Tetragonal RbLaHf2S6 from first principles

This crystal was derived from RbLaTi2S6 (P4/mmm; itself made from BaTiO3 by substitution) by replacing Ti by Hf.

How was it computed?
Structure relaxed by PBEsol in the program GPAW. Also run on that structure: SCAN (VASP). Relaxed separately: the machine-learned potential SevenNet-l3i5.

Computing times, on virtual CPUs of a shared server
Method | k-points | One run
PBEsol (GPAW) | 7×7×4 | 4.6 min on 2 CPUs
SCAN (VASP) | 7×7×4 | not given
SevenNet-l3i5 | n/a | under 1 s on 1 CPU
One run is the wall time to compute the 10-atom cell from scratch, at fixed geometry with those k-points, plus any analysis of its bands, orbitals and charges, which differs between methods.

A machine-learned potential finds that this structure, once disturbed, distorts and gains at least 87 meV per atom. The formation energy's elemental references include the S8 molecule. In PBEsol, the valence edge lies off the points of symmetry and was only roughly located, which at times puts the hole mass 10% or more off.

Where are the atoms?
{"space_group": "P4/mmm (No. 123)", "abc_angstrom": [4.921, 4.921, 9.816], "angles": [90, 90, 90], "sites": [["S", "1a", 0, 0, 0], ["S", "4i", 0, 0.5, 0.2135], ["S", "1b", 0, 0, 0.5], ["Hf", "2g", 0, 0, 0.2497], ["Rb", "1d", 0.5, 0.5, 0.5], ["La", "1c", 0.5, 0.5, 0]]}

What does the calculation predict?
Property | PBEsol | SevenNet-l3i5 | SCAN
Band gap (eV) | 0.32 | n/a | 0.71
Formation energy (eV/atom) | −1.650 | −1.619 | n/a
Volume per atom (Å³) | 23.77 | 24.45 | n/a
Bulk modulus (GPa) | n/a | 79 | n/a
Harmonic-mean electron mass (m_e) | 0.238 | n/a | 0.280
Harmonic-mean hole mass (m_e) | 0.68 | n/a | 0.69

In PBEsol the gap is indirect; the valence edge is mainly S p; the conduction edge is mainly Hf d.

What is known of its stability?
At 0 K, SevenNet-l3i5 finds it unstable, with imaginary vibration at the zone centre (down to 87i cm⁻¹).